Tetragonal HfAuAg from first principles

The starting structure is a calculated one from the Open Quantum Materials Database.

Structure relaxed by r2SCAN in our DFT code. Also run on that structure: the hybrid HSE06 (our DFT code). Relaxed separately: PBEsol (our DFT code) and the machine-learned potential MACE-MPA-0.

Computing times, on virtual CPUs of a shared AMD EPYC server
Method | k-points | One run
r2SCAN (our DFT code) | 10×10×4 | 57 s on 1 CPU
r2SCAN (VASP) | 10×10×4 | not given
PBEsol (our DFT code) | 10×10×4 | 42 s on 1 CPU
r2SCAN+SOC (our DFT code) | 10×10×4 | 60 s on 2 CPUs
HSE06 (our DFT code) | 10×10×4 | 34 s on 8 CPUs
MACE-MPA-0 | n/a | under 1 s on 1 CPU
One run is the wall time to compute the 6-atom cell from scratch, at fixed geometry with those k-points, plus any analysis of its bands, orbitals and charges, which differs between methods.

HSE06 tends to make a metal's bands too wide and its moments too large, so a GGA is often nearer to measurement. The density of states is a broadened average over interpolated bands, and can be 20% or more from the value at the Fermi level itself.

Method | Formation energy (eV/atom) | Volume per atom (Å³) | Density of states at E_F (states/eV per atom) | Highest phonon at Γ (cm⁻¹)
r2SCAN | −0.306 | 18.34 | 0.47 | n/a
HSE06 | n/a | n/a | 0.33 | n/a
PBEsol | −0.347 | 17.93 | 0.49 | 162
MACE-MPA-0 | −0.304 | 18.61 | n/a | 159

It has no band gap in r2SCAN, and the states at the Fermi level are mainly Hf d. It has none in HSE06 either.

At 0 K, PBEsol finds almost no stiffness against one strain.

The crystal is tetragonal, P4/mmm (No. 123), with a = 3.539 Å, c = 8.785 Å. Its sites are Ag 2g (0, 0, 0.330); Hf 1a (0, 0, 0), 1d (1/2, 1/2, 1/2); Au 2h (1/2, 1/2, 0.169).